Monoclinic Ba4VMo2O12 from first principles

The starting structure is that of Ba4CoRe2O12 (R-3m), with Co replaced by V, and Re replaced by Mo.

Method
VASP relaxed the atoms and the lattice in PBE+U, with PBE PAW potentials (O, V_pv, Mo_pv, Ba_sv_GW), a 520 eV cutoff, Gaussian smearing of 0.05 eV, U = 3.25 eV on V d, U = 4.38 eV on Mo d and 5×5×5 k-points along the computed cell's own vectors. r2SCAN was run once at that geometry, with no U, from the same starting spins. The spins are collinear and spin–orbit coupling is left out, so no moment has an orbital part. An atom's moment is the part within a sphere round it, so the atoms' moments needn't add up to the cell's. In a test, such moments on V to Ni lay typically 0.2 to 0.4 μB from measured ordered moments.

Computing times, on virtual CPUs of a shared server
Method | k-points | Work | Runs | Total CPU time
PBE+U (VASP) | 5×5×5 | 1 cell of 19 atoms, relaxed | 18 | 22 h
r2SCAN (VASP) | 5×5×5 | 1 cell of 19 atoms, fixed geometry | 1 | 3.3 h
A total includes any relaxation, mostly from another method's geometry, and further runs for band edges, spin states, other properties or references, whose cells and meshes can differ.

The PBE+U formation energy is against the pure elements, each relaxed by the same method but with no U on V or Mo. It includes the fitted corrections of Wang et al. (2021) that the Materials Project uses: −0.687 eV for each O, −1.700 eV for each V and −3.202 eV for each Mo. In a test on known compounds, such values lay typically 0.05 eV per atom from measured enthalpies, and over 0.18 in one case of ten. It doesn't show whether the crystal is stable against other compounds.

Results
Net spin moment of the 19-atom cell: PBE+U gives 1.00 μB, r2SCAN gives 1.00 μB
Formation energy: PBE+U gives −2.791 eV/atom
Volume: PBE+U gives 14.16 Å³ per atom

In PBE+U the state given has parallel spins, and a gap at the computed k-points. Its spins started with sizes of 3 μB on V and 1 μB on Mo. The crystal was relaxed from a start with parallel spins. No other order was tried, so the true one is left open. While the symmetry was kept, the lowest of these states had partly filled d levels and no gap. So it was relaxed again with no symmetry, which lets the d orbitals fill otherwise. That lowered it by 25 meV per atom, and gave the structure and values here. The orders weren't compared again. Any distortions of under 0.02 Å were then averaged out. The crystal started in the space group R-3m and ended in C2/m. That change may belong to this one state at 0 K, and need not be seen in a sample.

Structure
The crystal is monoclinic, C2/m (No. 12), with a = 9.965 Å, b = 5.766 Å, c = 9.909 Å, β = 109.1°. These and the sites are of the conventional cell, and the computed one has 19 atoms.

Element | Site | Position | Spin moment in PBE+U (μB) | Spin moment in r2SCAN (μB)
O | 8j | 0.0482, 0.2412, 0.3760 | 0.01 | 0.01
O | 4i | 0.3112, 0, 0.3820 | −0.05 | −0.06
O | 8j | 0.1316, 0.2337, 0.1439 | 0.00 | 0.00
O | 4i | 0.1124, 0, 0.8636 | 0.00 | 0.00
V | 2d | 0, 1/2, 1/2 | 1.02 | 0.98
Mo | 4i | 0.0737, 0, 0.2376 | 0.01 | 0.01
Ba | 4i | 0.2094, 0, 0.6243 | 0.00 | 0.00
Ba | 4i | 0.3679, 0, 0.1068 | 0.00 | 0.00